Pb2BeCd3Se6 (P3m1)

Pb2BeCd3Se6 was built from Mg2BeCd3Te6 (P3m1; itself made from CdTe by substitution) by replacing Te by Se, then replacing Mg by Pb.

Structure relaxed by HSE06 in the program VASP. Relaxed separately: r2SCAN (VASP) and the machine-learned potential PET-MAD-S 1.6.

Computing times, on virtual CPUs of a shared AMD EPYC server
Method | k-points | One run
HSE06 (VASP) | 4×4×1 | not given
r2SCAN (VASP) | 7×7×1 | not given
rSCAN (GPAW) | 7×7×1 | 17 min on 6 CPUs
B3LYP (VASP) | 4×4×1 | not given
PET-MAD-S 1.6 | n/a | under 1 s on 1 CPU
One run is the wall time to compute the 12-atom cell from scratch, at fixed geometry with those k-points, plus any analysis of its bands, orbitals and charges, which differs between methods. Semilocal runs correct the energies, forces and stresses of HSE06 (VASP) for a coarse k-mesh, and a single run's time leaves them out.

A machine-learned potential finds that this structure, once disturbed, distorts and gains at least 89 meV per atom. Spin-orbit coupling is left out of the properties listed below, though the crystal holds Pb. The HSE06 k-mesh is coarse, which can put its gap about 0.05 eV off.

The crystal is trigonal (P3m1). Its primitive cell in extended XYZ format, in Å:
12
Lattice="-2.1181 3.6687 0 -2.1181 -3.6687 0 0 0 23.0953" pbc="T T T"
Be -2.118 -1.223 15.478
Pb 0 0 11.704
Pb -2.118 1.223 19.198
Cd 0 0 0.258
Cd -2.118 -1.223 3.878
Cd -2.118 1.223 7.503
Se 0 0 2.958
Se -2.118 -1.223 6.586
Se -2.118 1.223 10.217
Se 0 0 14.928
Se -2.118 -1.223 17.708
Se -2.118 1.223 22.381

At 0 K, PET-MAD-S 1.6 finds a vibration that is very soft or unstable.

Property | HSE06 | r2SCAN | PET-MAD-S 1.6
Band gap (eV) | 1.41 | 0.89 | n/a
Formation energy (eV/atom) | −0.555 | −0.577 | −0.591
Volume per atom (Å³) | 29.91 | 29.82 | 29.64
Harmonic-mean electron mass (m_e) | 0.642 | 0.658 | n/a
Harmonic-mean hole mass (m_e) | 0.44 | 0.42 | n/a

In HSE06 the gap is indirect; the valence edge is mainly Se p; the conduction edge is mainly Pb p and Se p. The hybrid B3LYP in the program VASP disagrees on the band gap, giving 1.84 eV. PBEsol in the program VASP disagrees on the formation energy, giving −0.407 eV/atom.